Relaxed structures: ZnB4O7

In ZnB4O7, one B atom in 16 (site 1 of 2) was replaced by Al or Ge. All runs used one cell of 48 atoms, in which the atoms and the lattice relaxed.

ZnB4O7 (Cmcm), relaxed in r2SCAN (VASP):
{"group": "Cmcm", "cell": {"a": 10.827, "b": 6.487, "c": 5.173}, "sites": [["B", "8e", 0.2023, 0.5, 0], ["B", "8g", 0.1174, 0.1916, 0.75], ["O", "4c", 0, 0.0777, 0.75], ["O", "8g", 0.2204, 0.0241, 0.75], ["O", "16h", 0.1279, 0.3169, 0.5222], ["Zn", "4c", 0, 0.2344, 0.25]]}

Al substituting for B (site 1 of 2) in ZnB4O7 (Cmcm), 1 in 16, relaxed in r2SCAN (VASP):
{"group": "C2", "cell": {"a": 12.331, "b": 10.908, "c": 6.52, "beta": 121.65}, "sites": [["Al", "2a", 0, 0.7154, 0], ["B", "2a", 0, 0.2989, 0], ["B", "2b", 0, 0.2001, 0.5], ["B", "2b", 0, 0.7946, 0.5], ["B", "4c", 0.1242, 0.1188, 0.317], ["B", "4c", 0.1253, 0.3809, 0.815], ["B", "4c", 0.1268, 0.6129, 0.8102], ["B", "4c", 0.1332, 0.8869, 0.3297], ["B", "4c", 0.2429, 0.2035, 0.7429], ["B", "4c", 0.2489, 0.2983, 0.2446], ["O", "4c", 0.0103, 0.6198, 0.8022], ["O", "4c", 0.0106, 0.1257, 0.3277], ["O", "4c", 0.013, 0.8664, 0.324], ["O", "4c", 0.0132, 0.3721, 0.8302], ["O", "4c", 0.1206, 0.2765, 0.6455], ["O", "4c", 0.1244, 0.2221, 0.151], ["O", "4c", 0.1251, 0.0023, 0.2064], ["O", "4c", 0.1274, 0.7205, 0.6507], ["O", "4c", 0.1322, 0.4957, 0.7038], ["O", "4c", 0.1466, 0.7903, 0.1747], ["O", "4c", 0.2357, 0.1291, 0.5536], ["O", "4c", 0.2376, 0.6268, 0.0553], ["O", "4c", 0.2386, 0.3692, 0.0498], ["O", "4c", 0.24, 0.8793, 0.5697], ["Zn", "4c", 0.1251, 0.499, 0.3894], ["Zn", "4c", 0.1259, 0.9996, 0.894]]}

Al substituting for B (site 1 of 2) in ZnB4O7 (Cmcm), 1 in 16, relaxed in PBEsol (VASP):
{"group": "C2", "cell": {"a": 12.331, "b": 10.903, "c": 6.518, "beta": 121.6}, "sites": [["Al", "2a", 0, 0.7162, 0], ["B", "2a", 0, 0.2987, 0], ["B", "2b", 0, 0.2, 0.5], ["B", "2b", 0, 0.794, 0.5], ["B", "4c", 0.1241, 0.1189, 0.3163], ["B", "4c", 0.1252, 0.3808, 0.8141], ["B", "4c", 0.127, 0.6131, 0.8097], ["B", "4c", 0.1334, 0.8869, 0.3294], ["B", "4c", 0.2427, 0.2036, 0.7426], ["B", "4c", 0.2488, 0.2982, 0.2445], ["O", "4c", 0.0099, 0.6197, 0.8012], ["O", "4c", 0.0103, 0.1254, 0.327], ["O", "4c", 0.0129, 0.8659, 0.323], ["O", "4c", 0.0131, 0.3721, 0.8297], ["O", "4c", 0.1204, 0.2765, 0.6446], ["O", "4c", 0.1244, 0.2222, 0.1506], ["O", "4c", 0.125, 0.0024, 0.2053], ["O", "4c", 0.1275, 0.7205, 0.6504], ["O", "4c", 0.1323, 0.4957, 0.703], ["O", "4c", 0.1476, 0.7908, 0.1752], ["O", "4c", 0.2358, 0.1289, 0.5532], ["O", "4c", 0.2377, 0.6267, 0.0551], ["O", "4c", 0.2387, 0.3692, 0.0492], ["O", "4c", 0.2401, 0.8798, 0.5702], ["Zn", "4c", 0.1249, 0.4988, 0.389], ["Zn", "4c", 0.1262, 0.9994, 0.8939]]}

Ge substituting for B (site 1 of 2) in ZnB4O7 (Cmcm), 1 in 16, spin-polarized, relaxed in r2SCAN (VASP):
{"group": "C2", "cell": {"a": 12.398, "b": 10.889, "c": 6.528, "beta": 120.65}, "sites": [["B", "2a", 0, 0.2987, 0], ["B", "2b", 0, 0.1977, 0.5], ["B", "2b", 0, 0.7958, 0.5], ["B", "4c", 0.1231, 0.117, 0.3141], ["B", "4c", 0.124, 0.3803, 0.812], ["B", "4c", 0.1294, 0.6138, 0.8161], ["B", "4c", 0.1405, 0.8875, 0.3421], ["B", "4c", 0.2365, 0.201, 0.7321], ["B", "4c", 0.2468, 0.2992, 0.2377], ["Ge", "2a", 0, 0.7338, 0], ["O", "4c", 0.0102, 0.1232, 0.326], ["O", "4c", 0.0121, 0.6202, 0.8106], ["O", "4c", 0.0138, 0.3724, 0.8314], ["O", "4c", 0.0192, 0.8673, 0.3349], ["O", "4c", 0.1166, 0.2741, 0.641], ["O", "4c", 0.1238, 0.2221, 0.1499], ["O", "4c", 0.1272, 0.0006, 0.2076], ["O", "4c", 0.129, 0.7213, 0.6576], ["O", "4c", 0.1302, 0.4965, 0.7023], ["O", "4c", 0.1656, 0.7912, 0.2058], ["O", "4c", 0.2315, 0.1255, 0.5471], ["O", "4c", 0.2367, 0.3675, 0.0412], ["O", "4c", 0.2383, 0.6249, 0.0585], ["O", "4c", 0.2425, 0.8835, 0.5821], ["Zn", "4c", 0.1232, 0.5005, 0.3861], ["Zn", "4c", 0.1253, 0.9974, 0.8941]]}

Ge substituting for B (site 1 of 2) in ZnB4O7 (Cmcm), 1 in 16, spin-polarized, relaxed in PBEsol (VASP):
{"group": "C2", "cell": {"a": 12.402, "b": 10.892, "c": 6.528, "beta": 120.72}, "sites": [["B", "2a", 0, 0.2987, 0], ["B", "2b", 0, 0.1978, 0.5], ["B", "2b", 0, 0.795, 0.5], ["B", "4c", 0.1232, 0.1176, 0.3137], ["B", "4c", 0.124, 0.3801, 0.8115], ["B", "4c", 0.1292, 0.6135, 0.8149], ["B", "4c", 0.1398, 0.8878, 0.3405], ["B", "4c", 0.2367, 0.2014, 0.7329], ["B", "4c", 0.2471, 0.299, 0.2383], ["Ge", "2a", 0, 0.7321, 0], ["O", "4c", 0.0101, 0.1232, 0.3257], ["O", "4c", 0.0114, 0.6185, 0.8078], ["O", "4c", 0.0136, 0.3722, 0.8307], ["O", "4c", 0.0184, 0.8668, 0.3325], ["O", "4c", 0.1165, 0.2742, 0.6407], ["O", "4c", 0.124, 0.2223, 0.1499], ["O", "4c", 0.1268, 0.0012, 0.2066], ["O", "4c", 0.1286, 0.7212, 0.6566], ["O", "4c", 0.131, 0.4962, 0.702], ["O", "4c", 0.1658, 0.7929, 0.2036], ["O", "4c", 0.2321, 0.126, 0.5475], ["O", "4c", 0.2369, 0.3677, 0.0416], ["O", "4c", 0.2381, 0.6252, 0.0579], ["O", "4c", 0.2418, 0.8839, 0.5815], ["Zn", "4c", 0.1241, 0.4997, 0.3873], ["Zn", "4c", 0.1256, 0.9976, 0.8943]]}
